CdBe2Zn2Se5 (R3m)

This crystal was modelled from CdHg2Zn2Se5 (R3m; itself made from ZnSe by substitution) by replacing Hg by Be.

Our DFT code relaxed the cell in r2SCAN, with our DFT code's soft PAW datasets, plane waves to 500 eV, Gaussian smearing of 0.1 eV. A copy was also relaxed with the hybrid HSE06 (our DFT code) and PBEsol (our DFT code).

Computing times, on virtual CPUs of a shared AMD EPYC server
Method | k-points | One run
r2SCAN (our DFT code) | 9×9×9 | 2.3 min on 2 CPUs
PBEsol (our DFT code) | 9×9×9 | 2.7 min on 1 CPU
r2SCAN+SOC (our DFT code) | 9×9×9 | 3.3 min on 4 CPUs
TASK (VASP) | 9×9×9 | not given
HISS+SOC (our DFT code) | 5×5×5 | 3.1 min on 16 CPUs
HSE06 (our DFT code) | 9×9×9 | 3.4 min on 16 CPUs
One run is the wall time to compute the 10-atom cell from scratch, at fixed geometry with those k-points, plus any analysis of its bands, orbitals and charges, which differs between methods.

The crystal is trigonal (R3m). Its primitive cell in POSCAR format:
CdBe2Zn2Se5
1.0
-1.9578 3.3911 0
-1.9578 -3.3911 0
1.9578 -1.1304 16.2591
Zn Se Cd Be
2 5 1 2
Direct
0.402 0.201 0.6029
0.5991 0.7995 0.3986
0.2864 0.6432 0.9296
0.5019 0.251 0.7529
0.6986 0.8493 0.5479
0.896 0.448 0.344
0.1112 0.0556 0.1668
0.0037 0.0019 0.0056
0.1959 0.598 0.7939
0.8053 0.4026 0.2079

Property | Method and value
Band gap (eV) | r2SCAN gives 1.96, HSE06 gives 2.41, PBEsol gives 1.37
Formation energy (eV/atom) | r2SCAN gives −0.793, HSE06 gives −0.796, PBEsol gives −0.634
Volume per atom (Å³) | r2SCAN gives 21.59, HSE06 gives 21.71, PBEsol gives 21.15
Harmonic-mean electron mass (m_e) | r2SCAN gives 0.162, HSE06 gives 0.163
Harmonic-mean hole mass (m_e) | r2SCAN gives 0.50, HSE06 gives 0.49
Highest TO phonon at Γ (cm⁻¹) | r2SCAN gives 546, PBEsol gives 540

In r2SCAN the gap is direct; the valence edge is mainly Se p.

At 0 K, r2SCAN finds no imaginary vibration at the zone centre.